Relaxed structures: BiTeS

Films of BiTeS with (110) faces were cut to different thicknesses. Each has the bulk's composition, and bare surfaces. Indices refer to the conventional cell of the ordered crystal (C2/m). The in-plane lattice was held at the bulk's, and all atoms relaxed.

BiTeS (C2/m), relaxed in optPBE-vdW (VASP):
{"group": "C2/m", "cell": {"a": 15.323, "b": 4.361, "c": 5.821, "beta": 97.47}, "sites": [["Bi", "4i", 0.1724, 0, 0.2641], ["S", "4i", 0.2004, 0, 0.7211], ["Te", "4i", 0.0208, 0.5, 0.2579]]}

The (110) surface of BiTeS (C2/m), 4.1 Å film, relaxed in PBEsol (VASP):
6
Lattice="5.6331 0.0049 0 -0.3978 7.6967 0 0 0 15.6496" pbc="T T F"
S 1.228 4.991 6.723
Bi 3.943 5.494 6.957
Te 1.404 0.776 7.426
Te 4.23 0.415 8.224
Bi 1.294 3.393 8.693
S 4.009 3.897 8.926

The (110) surface of BiTeS (C2/m), 4.1 Å film, relaxed in optPBE-vdW (VASP):
6
Lattice="5.8157 -0.2063 0 -0.6994 7.9326 0 0 0 15.6496" pbc="T T F"
S 1.157 4.978 6.707
Bi 3.769 5.547 6.908
Te 1.436 0.756 7.431
Te 4.336 0.258 8.219
Bi 1.304 3.399 8.741
S 3.916 3.968 8.943

The (110) surface of BiTeS (C2/m), 8.2 Å film, relaxed in PBEsol (VASP):
12
Lattice="5.6331 0.0049 0 -0.3978 7.6967 0 0 0 19.7446" pbc="T T F"
S 1.13 4.842 6.621
Bi 3.549 5.61 6.903
Te 0.588 0.752 7.595
Te 3.396 0.45 8.312
Bi 0.887 3.49 8.841
S 3.896 4.145 8.992
S 1.342 5.927 10.753
Bi 4.35 6.582 10.903
Te 2.239 1.926 11.433
Te 5.047 1.624 12.15
Bi 1.689 4.462 12.841
S 4.108 5.231 13.124

The (110) surface of BiTeS (C2/m), 8.2 Å film, relaxed in optPBE-vdW (VASP):
12
Lattice="5.8157 -0.2063 0 -0.6994 7.9326 0 0 0 19.7446" pbc="T T F"
S 1.01 4.862 6.553
Bi 3.456 5.62 6.801
Te 0.701 0.794 7.547
Te 3.626 0.267 8.226
Bi 0.745 3.575 8.838
S 3.849 4.111 8.895
S 1.18 6.054 10.85
Bi 4.284 6.591 10.906
Te 2.103 1.966 11.518
Te 5.028 1.439 12.197
Bi 1.574 4.546 12.943
S 4.02 5.303 13.192

The (110) surface of BiTeS (C2/m), 12.3 Å film, relaxed in PBEsol (VASP):
18
Lattice="5.6331 0.0049 0 -0.3978 7.6967 0 0 0 23.8396" pbc="T T F"
S 1.261 5.111 6.553
Bi 3.731 5.68 6.817
Te 0.987 0.974 7.469
Te 3.788 0.607 8.164
Bi 1.109 3.692 8.794
S 4.008 4.156 8.896
S 1.264 6.119 10.705
Bi 3.898 6.565 10.827
Te 1.411 2.005 11.606
Te 4.225 1.557 12.234
Bi 1.34 4.694 13.013
S 3.974 5.139 13.135
S 1.231 7.102 14.944
Bi 4.129 7.566 15.045
Te 1.848 2.955 15.675
Te 4.649 2.588 16.371
Bi 1.508 5.578 17.022
S 3.977 6.148 17.287

The (110) surface of BiTeS (C2/m), 12.3 Å film, relaxed in optPBE-vdW (VASP):
18
Lattice="5.8157 -0.2063 0 -0.6994 7.9326 0 0 0 23.8396" pbc="T T F"
S 0.984 5.129 6.482
Bi 3.484 5.65 6.66
Te 1.124 0.968 7.348
Te 3.992 0.424 7.988
Bi 1.024 3.676 8.761
S 3.735 4.15 8.805
S 1.106 6.185 10.727
Bi 3.703 6.638 10.768
Te 1.413 2.016 11.642
Te 4.273 1.437 12.197
Bi 1.283 4.747 13.072
S 3.88 5.201 13.113
S 1.251 7.235 15.034
Bi 3.962 7.709 15.078
Te 1.693 3.029 15.852
Te 4.562 2.484 16.492
Bi 1.502 5.735 17.179
S 4.002 6.256 17.358

The (110) surface of BiTeS (C2/m), 16.4 Å film, relaxed in PBEsol (VASP):
24
Lattice="5.6331 0.0049 0 -0.3978 7.6967 0 0 0 27.9346" pbc="T T F"
S 1.335 5.19 6.549
Bi 3.813 5.709 6.793
Te 1.127 1.052 7.452
Te 3.925 0.662 8.121
Bi 1.194 3.764 8.808
S 4.081 4.213 8.895
S 1.296 6.207 10.665
Bi 3.899 6.642 10.776
Te 1.327 2.126 11.633
Te 4.141 1.634 12.189
Bi 1.294 4.862 13.054
S 4.008 5.192 13.125
S 1.232 7.252 14.809
Bi 3.945 7.582 14.881
Te 1.497 3.113 15.745
Te 4.31 2.622 16.302
Bi 1.341 5.802 17.158
S 3.943 6.237 17.27
S 1.556 0.534 19.04
Bi 4.443 0.983 19.126
Te 1.712 4.085 19.813
Te 4.51 3.695 20.483
Bi 1.427 6.735 21.142
S 3.904 7.254 21.386

The (110) surface of BiTeS (C2/m), 16.4 Å film, relaxed in optPBE-vdW (VASP):
24
Lattice="5.8157 -0.2063 0 -0.6994 7.9326 0 0 0 27.9346" pbc="T T F"
S 1.029 5.185 6.416
Bi 3.521 5.678 6.589
Te 1.204 1.019 7.297
Te 4.064 0.466 7.919
Bi 1.067 3.724 8.722
S 3.766 4.207 8.758
S 1.091 6.268 10.637
Bi 3.681 6.708 10.678
Te 1.425 2.125 11.594
Te 4.284 1.522 12.089
Bi 1.201 4.898 13.046
S 3.827 5.281 13.1
S 1.116 7.324 14.835
Bi 3.741 7.707 14.888
Te 1.358 3.15 15.845
Te 4.217 2.548 16.341
Bi 1.262 5.897 17.257
S 3.852 6.337 17.298
S 1.876 0.466 19.176
Bi 4.575 0.948 19.213
Te 1.578 4.206 20.016
Te 4.438 3.653 20.637
Bi 1.421 6.927 21.346
S 3.913 7.419 21.519
